Relaxed structures: SnGe3Si6

One point defect at a time was put into SnGe3Si6: Si vacancy (site 4 of 6); Si vacancy (site 5 of 6); Si vacancy (site 6 of 6). The perfect cell has 30 atoms. Its lattice was held, and the atoms relaxed.

SnGe3Si6 (Cm), relaxed in r2SCAN:
{"group": "Cm", "cell": {"a": 6.883, "b": 3.974, "c": 16.416, "beta": 98.03}, "sites": [["Ge", "2a", 0.0008, 0.5, 0.5025], ["Ge", "2a", 0.1469, 0.5, 0.9405], ["Ge", "2a", 0.2963, 0, 0.8889], ["Si", "2a", 0.055, 0, 0.1648], ["Si", "2a", 0.1028, 0, 0.3089], ["Si", "2a", 0.2471, 0, 0.741], ["Si", "2a", 0.3503, 0.5, 0.5509], ["Si", "2a", 0.3987, 0.5, 0.6956], ["Si", "2a", 0.4512, 0, 0.3543], ["Sn", "2a", 0.2009, 0.5, 0.1026]]}

SnGe3Si6 (Cm), relaxed in PBEsol:
{"group": "Cm", "cell": {"a": 6.87, "b": 3.966, "c": 16.385, "beta": 98.03}, "sites": [["Ge", "2a", 0.0008, 0.5, 0.5025], ["Ge", "2a", 0.1469, 0.5, 0.9406], ["Ge", "2a", 0.2962, 0, 0.8887], ["Si", "2a", 0.0551, 0, 0.165], ["Si", "2a", 0.1028, 0, 0.3092], ["Si", "2a", 0.2471, 0, 0.7407], ["Si", "2a", 0.3503, 0.5, 0.5509], ["Si", "2a", 0.3988, 0.5, 0.6956], ["Si", "2a", 0.4511, 0, 0.3542], ["Sn", "2a", 0.2009, 0.5, 0.1025]]}

A neutral Si vacancy (site 4 of 6) in SnGe3Si6 (Cm), 30-atom cell, spin-polarized, relaxed in r2SCAN:
29
Lattice="-5.9611 -3.4416 0 5.9611 -3.4416 0 1.987 1.1472 16.2553" pbc="T T T"
Ge 0.021 -4.563 1.021
Ge -1.967 -1.136 1.004
Ge 2.02 -1.142 1.021
Ge -3.965 -2.289 1.856
Ge 0.023 -2.252 1.882
Ge 4.023 -2.296 1.882
Si -3.939 -2.274 4.275
Si 4.064 -2.284 4.32
Si 0.054 -2.221 4.32
Si -1.939 -3.405 4.974
Si 2.042 -3.418 4.974
Si 0.09 0.052 5.175
Si 1.979 -3.474 7.32
Si -2.019 -3.433 7.32
Ge -0.05 -4.763 7.924
Ge 1.811 -1.103 7.924
Ge -1.906 -1.1 8.037
Si -0.042 -4.647 10.38
Si -2.019 -1.166 10.445
Si 1.916 -1.155 10.38
Si -4.021 -2.322 11.172
Si -0.038 -2.333 11.155
Si 3.922 -2.308 11.155
Si -3.983 -2.3 13.539
Si -0.005 -2.312 13.523
Si 3.956 -2.29 13.523
Sn -1.992 -3.447 14.619
Sn 1.98 -3.443 14.619
Sn -0.015 -0.008 14.601

A neutral Si vacancy (site 4 of 6) in SnGe3Si6 (Cm), 30-atom cell, spin-polarized, relaxed in PBEsol:
29
Lattice="-5.9494 -3.4349 0 5.9494 -3.4349 0 1.9831 1.145 16.2238" pbc="T T T"
Ge 0.023 -4.547 1.03
Ge -1.964 -1.134 1.005
Ge 2.023 -1.141 1.03
Ge -3.958 -2.285 1.872
Ge 4.023 -2.294 1.901
Ge 0.025 -2.239 1.901
Si -3.932 -2.27 4.294
Si 4.078 -2.282 4.342
Si 0.063 -2.197 4.342
Si -1.925 -3.394 4.97
Si 2.048 -3.406 4.97
Si 0.103 0.06 5.276
Si 1.966 -3.464 7.315
Si -2.017 -3.435 7.315
Ge -0.051 -4.842 7.859
Ge 1.73 -1.058 7.859
Ge -1.864 -1.076 7.997
Si -0.047 -4.647 10.327
Si 1.901 -1.152 10.327
Si -2.019 -1.166 10.413
Si -4.021 -2.322 11.131
Si -0.041 -2.337 11.108
Si 3.905 -2.302 11.108
Si -3.971 -2.293 13.502
Si -0.002 -2.312 13.478
Si 3.946 -2.281 13.478
Sn -1.983 -3.44 14.594
Sn 1.979 -3.432 14.594
Sn -0.015 -0.009 14.565

A neutral Si vacancy (site 5 of 6) in SnGe3Si6 (Cm), 30-atom cell, spin-polarized, relaxed in r2SCAN:
29
Lattice="-5.9611 -3.4416 0 5.9611 -3.4416 0 1.987 1.1472 16.2553" pbc="T T T"
Ge -0.137 -4.293 0.97
Ge -1.8 -1.414 0.97
Ge 1.625 -1.356 1.266
Ge 1.901 -5.71 1.674
Ge 3.953 -2.382 1.674
Ge 0.186 -2.187 3.886
Si 2.081 -5.657 4.083
Si 4.089 -2.252 4.083
Si -1.873 -3.376 4.721
Si 2.117 -3.382 4.816
Si 6.078 -3.358 4.816
Si -1.916 -3.4 7.124
Si 2.023 -3.402 7.179
Si 0.053 0.011 7.179
Ge 0.04 -4.566 7.959
Ge -1.947 -1.124 7.959
Ge 2.043 -1.115 7.968
Si -0.011 -4.598 10.393
Si 3.96 -4.594 10.393
Si 1.975 -1.154 10.405
Si -3.985 -2.304 11.149
Si 3.96 -2.299 11.149
Si -0.036 -2.315 11.161
Si -4.028 -2.361 13.511
Si -0.116 -2.361 13.529
Si 3.89 -2.308 13.511
Sn 1.906 -3.485 14.576
Sn -0.078 -0.049 14.576
Sn -2.111 -3.513 14.741

A neutral Si vacancy (site 5 of 6) in SnGe3Si6 (Cm), 30-atom cell, spin-polarized, relaxed in PBEsol:
29
Lattice="-5.9494 -3.4349 0 5.9494 -3.4349 0 1.9831 1.145 16.2238" pbc="T T T"
Ge -0.13 -4.223 0.996
Ge -1.739 -1.436 0.996
Ge 1.554 -1.392 1.29
Ge 1.9 -5.706 1.654
Ge 3.941 -2.372 1.654
Ge 0.174 -2.189 3.828
Si 2.078 -5.648 4.069
Si 4.081 -2.247 4.069
Si -1.869 -3.369 4.702
Si 2.106 -3.372 4.792
Si 6.065 -3.36 4.792
Si -1.914 -3.395 7.102
Si 2.015 -3.394 7.156
Si 0.051 0.008 7.156
Ge 0.039 -4.559 7.937
Ge 4.003 -4.557 7.937
Ge 2.04 -1.112 7.95
Si -0.011 -4.589 10.373
Si 3.953 -4.585 10.373
Si 1.971 -1.152 10.39
Si -3.976 -2.297 11.128
Si -0.035 -2.31 11.139
Si 3.956 -2.295 11.128
Si -4.011 -2.359 13.491
Si -0.114 -2.356 13.508
Si 3.884 -2.293 13.491
Sn 1.907 -3.476 14.568
Sn -0.074 -0.046 14.568
Sn -2.098 -3.501 14.744

A neutral Si vacancy (site 6 of 6) in SnGe3Si6 (Cm), 30-atom cell, spin-polarized, relaxed in r2SCAN:
29
Lattice="-5.9611 -3.4416 0 5.9611 -3.4416 0 1.987 1.1472 16.2553" pbc="T T T"
Ge 0.019 -4.564 1.102
Ge -1.969 -1.137 1.085
Ge 2.018 -1.143 1.102
Ge -3.967 -2.29 1.939
Ge 0.021 -2.253 1.963
Ge 4.021 -2.297 1.963
Si -3.941 -2.276 4.358
Si 4.063 -2.285 4.401
Si 0.052 -2.222 4.401
Si -1.94 -3.406 5.055
Si 2.041 -3.419 5.055
Si 0.088 0.051 5.256
Si 1.979 -3.47 7.401
Si -2.016 -3.434 7.401
Ge -0.045 -4.764 8.005
Ge 1.812 -1.099 8.005
Ge -1.909 -1.102 8.118
Si -0.04 -4.646 10.461
Si -2.018 -1.165 10.527
Si 1.918 -1.154 10.461
Si -0.036 -2.332 11.236
Si 3.924 -2.307 11.236
Si -4.02 -2.321 11.253
Si -3.982 -2.299 13.62
Si -0.004 -2.312 13.604
Si 3.957 -2.29 13.604
Sn -1.991 -3.447 14.7
Sn 1.98 -3.442 14.7
Sn -0.014 -0.008 14.682

A neutral Si vacancy (site 6 of 6) in SnGe3Si6 (Cm), 30-atom cell, spin-polarized, relaxed in PBEsol:
29
Lattice="-5.9494 -3.4349 0 5.9494 -3.4349 0 1.9831 1.145 16.2238" pbc="T T T"
Ge 0.023 -4.547 1.112
Ge -1.964 -1.134 1.086
Ge 2.023 -1.141 1.112
Ge -3.958 -2.285 1.954
Ge 4.023 -2.294 1.982
Ge 0.024 -2.239 1.982
Si -3.934 -2.271 4.376
Si 4.076 -2.283 4.423
Si 0.061 -2.199 4.423
Si -1.927 -3.395 5.052
Si 2.046 -3.406 5.052
Si 0.101 0.058 5.355
Si 1.965 -3.465 7.397
Si -2.018 -3.436 7.397
Ge -0.051 -4.842 7.94
Ge 1.73 -1.058 7.94
Ge -1.862 -1.075 8.075
Si -0.047 -4.646 10.408
Si 1.902 -1.152 10.408
Si -2.017 -1.165 10.492
Si -4.02 -2.321 11.211
Si -0.04 -2.336 11.189
Si 3.906 -2.302 11.189
Si -3.971 -2.293 13.582
Si -0.002 -2.312 13.559
Si 3.947 -2.28 13.559
Sn -0.015 -0.009 14.647
Sn -1.983 -3.439 14.676
Sn 1.98 -3.432 14.676
